Relaxed structures: CdZnNF

Films of CdZnNF with (11-20) faces were cut to different thicknesses. Each has the bulk's composition, and bare surfaces. Indices refer to the conventional cell of the ordered crystal (P3m1). The in-plane lattice was held at the bulk's, and all atoms relaxed.

The (11-20) surface of CdZnNF (P3m1), 5.1 Å film, relaxed in PBEsol (VASP):
12
Lattice="5.8991 0 0 0 5.8752 0 0 0 16.3922" pbc="T T F"
N 0.556 0.898 6.391
Cd 2.611 1.172 6.432
F 3.969 2.906 6.642
Zn 0.18 2.677 6.872
Zn 0.287 0.06 8.196
F 3.848 0.103 8.196
N 0.59 4.001 8.196
Cd 2.729 4.031 8.196
Zn 0.18 2.677 9.52
F 3.969 2.906 9.75
N 0.556 0.898 10.001
Cd 2.611 1.172 9.96

The (11-20) surface of CdZnNF (P3m1), 6.8 Å film, relaxed in PBEsol (VASP):
16
Lattice="5.8991 0 0 0 5.8752 0 0 0 18.0883" pbc="T T F"
N 0.539 0.94 6.32
Cd 2.599 1.177 6.346
F 3.978 2.863 6.724
Zn 0.205 2.631 7.065
Zn 0.29 5.873 8.023
F 3.826 0.091 8.106
Cd 2.707 4.002 8.163
N 0.581 3.966 8.334
N 0.581 1.028 9.755
Cd 2.707 1.064 9.925
F 3.826 3.029 9.982
Zn 0.29 2.935 10.065
Zn 0.205 5.569 11.024
F 3.978 5.8 11.364
Cd 2.599 4.115 11.742
N 0.539 3.877 11.768

The (11-20) surface of CdZnNF (P3m1), 8.5 Å film, relaxed in PBEsol (VASP):
20
Lattice="5.8991 0 0 0 5.8752 0 0 0 19.7843" pbc="T T F"
Cd 2.596 1.13 6.335
N 0.543 0.879 6.398
F 3.978 2.841 6.616
Zn 0.183 2.621 6.986
Cd 2.714 4.001 8.046
F 3.844 0.086 8.144
Zn 0.278 0.028 8.168
N 0.591 3.973 8.228
N 0.554 0.994 9.892
Cd 2.689 1.041 9.892
Zn 0.308 2.966 9.892
F 3.806 3.048 9.892
Zn 0.278 0.028 11.616
F 3.844 0.086 11.641
N 0.591 3.973 11.556
Cd 2.714 4.001 11.739
Zn 0.183 2.621 12.798
F 3.978 2.841 13.168
N 0.543 0.879 13.386
Cd 2.596 1.13 13.449

The (11-20) surface of CdZnNF (P3m1), 10.2 Å film, relaxed in PBEsol (VASP):
24
Lattice="5.8991 0 0 0 5.8752 0 0 0 21.4804" pbc="T T F"
Cd 2.597 1.13 6.296
N 0.543 0.888 6.381
F 3.982 2.836 6.615
Zn 0.185 2.611 7.028
Cd 2.705 3.985 8.036
Zn 0.274 0.001 8.122
F 3.853 0.063 8.09
N 0.588 3.953 8.289
N 0.557 1.002 9.832
Cd 2.692 1.035 9.814
F 3.822 3.033 9.893
Zn 0.289 2.963 9.985
Zn 0.289 0.025 11.495
F 3.822 0.095 11.587
N 0.557 3.94 11.648
Cd 2.692 3.973 11.666
N 0.588 1.016 13.192
Cd 2.705 1.047 13.444
Zn 0.274 2.939 13.358
F 3.853 3.001 13.391
Zn 0.185 5.549 14.453
F 3.982 5.774 14.866
N 0.543 3.826 15.1
Cd 2.597 4.068 15.184
